Relaxed structures: RuAl2

One point defect at a time was put into RuAl2: Al vacancy; Ru vacancy; Ru interstitial. The perfect cell has 24 atoms. Its lattice was held, and the atoms relaxed.

A neutral Al vacancy in RuAl2 (P4/mmm), 24-atom cell, relaxed in PBEsol (VASP):
{"group": "Immm", "cell": {"a": 8.364, "b": 8.364, "c": 11.358}, "sites": [["Al", "2a", 0, 0, 0], ["Al", "2b", 0, 0.5, 0.5], ["Al", "2c", 0, 0, 0.5], ["Al", "4i", 0, 0, 0.2438], ["Al", "4j", 0, 0.5, 0.2492], ["Al", "8k", 0.25, 0.25, 0.25], ["Al", "8n", 0.248, 0.265, 0], ["Ru", "8l", 0, 0.2484, 0.3752], ["Ru", "8l", 0, 0.2511, 0.123]]}

A neutral Ru vacancy in RuAl2 (P4/mmm), 24-atom cell, relaxed in PBEsol (VASP):
{"group": "I4/mmm", "cell": {"a": 8.364, "c": 11.358}, "sites": [["Al", "16n", 0, 0.2496, 0.3747], ["Al", "16n", 0, 0.2505, 0.1261], ["Ru", "2b", 0, 0, 0.5], ["Ru", "4c", 0, 0.5, 0], ["Ru", "4d", 0, 0.5, 0.25], ["Ru", "4e", 0, 0, 0.242]]}

A neutral Ru interstitial in RuAl2 (P4/mmm), 24-atom cell, relaxed in PBEsol (VASP):
{"group": "I4/mmm", "cell": {"a": 8.364, "c": 11.358}, "sites": [["Al", "16n", 0, 0.2461, 0.372], ["Al", "16n", 0, 0.2532, 0.1239], ["Ru", "2b", 0, 0, 0.5], ["Ru", "8f", 0.25, 0.25, 0.25], ["Ru", "8h", 0.2489, 0.2489, 0]]}
